Relaxed structures from a DFT study of 2H-MoSe2 (P63/mmc) with Nb on 3.12% of the Mo sites (5.0×10²⁰ cm⁻³); bulk layered crystal, periodic array of neutral dopants, at the undoped r2SCAN+rVV10 lattice

They can include metastable forms, forms that only their symmetry keeps from distorting, and reference structures, such as a clean host or a free molecule. Many lattices were held, and may come from another functional.

A doped cell (31 Mo, 1 Nb and 64 Se atoms), relaxed in r2SCAN+rVV10 on the undoped crystal's lattice:
96
Lattice="0 0 -13.0926 6.6107 -11.45 0 -13.2214 0 0" pbc="T T T"
Se -4.926 -10.515 -11.495
Se -1.644 -10.5 -11.48
Se 1.644 -10.5 -11.48
Se 4.926 -10.515 -11.495
Se -6.611 -7.596 -11.495
Se -3.308 -7.635 -11.473
Se 0 -7.634 -11.477
Se 3.308 -7.635 -11.473
Se -8.264 -4.762 -11.48
Se -4.957 -4.762 -11.48
Se -1.653 -4.771 -11.477
Se 1.653 -4.771 -11.477
Se -9.909 -1.914 -11.48
Se -6.611 -1.908 -11.481
Se -3.313 -1.914 -11.48
Se 0 -1.906 -11.473
Nb -6.611 -9.542 -9.819
Mo -3.287 -9.548 -9.819
Mo 0 -9.545 -9.819
Mo 3.287 -9.548 -9.819
Mo -8.267 -6.66 -9.819
Mo -4.954 -6.66 -9.819
Mo -1.655 -6.68 -9.819
Mo 1.655 -6.68 -9.819
Mo -9.913 -3.815 -9.819
Mo -6.611 -3.811 -9.819
Mo -3.309 -3.815 -9.819
Mo 0 -3.815 -9.819
Mo -11.554 -0.967 -9.819
Mo -8.259 -0.957 -9.819
Mo -4.963 -0.957 -9.819
Mo -1.667 -0.967 -9.819
Se -1.644 -10.5 -8.159
Se 1.644 -10.5 -8.159
Se -3.308 -7.635 -8.166
Se 0 -7.634 -8.162
Se 3.308 -7.635 -8.166
Se -8.264 -4.762 -8.159
Se -4.957 -4.762 -8.159
Se -1.653 -4.771 -8.162
Se 1.653 -4.771 -8.162
Se -9.909 -1.914 -8.159
Se -6.611 -1.908 -8.158
Se -3.313 -1.914 -8.159
Se 0 -1.906 -8.166
Se -4.926 -10.515 -8.144
Se 4.926 -10.515 -8.144
Se -6.611 -7.596 -8.144
Se -6.611 -9.542 -4.934
Se -3.306 -9.542 -4.933
Se 0 -9.541 -4.933
Se 3.306 -9.542 -4.933
Se -8.263 -6.679 -4.933
Se -4.958 -6.679 -4.933
Se -1.653 -6.679 -4.933
Se 1.653 -6.679 -4.933
Se -9.916 -3.817 -4.933
Se -6.611 -3.817 -4.933
Se -3.305 -3.817 -4.933
Se 0 -3.817 -4.933
Se -11.569 -0.954 -4.933
Se -8.264 -0.954 -4.933
Se -4.958 -0.954 -4.933
Se -1.652 -0.954 -4.933
Mo -4.958 -10.496 -3.273
Mo -1.653 -10.495 -3.273
Mo 1.653 -10.495 -3.273
Mo 4.958 -10.496 -3.273
Mo -6.611 -7.633 -3.273
Mo -3.305 -7.633 -3.273
Mo 0 -7.633 -3.273
Mo 3.305 -7.633 -3.273
Mo -8.264 -4.771 -3.273
Mo -4.958 -4.771 -3.273
Mo -1.652 -4.771 -3.273
Mo 1.652 -4.771 -3.273
Mo -9.917 -1.908 -3.273
Mo -6.611 -1.908 -3.273
Mo -3.305 -1.908 -3.273
Mo 0 -1.909 -3.273
Se -6.611 -9.542 -1.612
Se -3.306 -9.542 -1.613
Se 0 -9.541 -1.613
Se 3.306 -9.542 -1.613
Se -8.263 -6.679 -1.613
Se -4.958 -6.679 -1.613
Se -1.653 -6.679 -1.613
Se 1.653 -6.679 -1.613
Se -9.916 -3.817 -1.613
Se -6.611 -3.817 -1.613
Se -3.305 -3.817 -1.613
Se 0 -3.817 -1.613
Se -11.569 -0.954 -1.613
Se -8.264 -0.954 -1.613
Se -4.958 -0.954 -1.613
Se -1.652 -0.954 -1.613
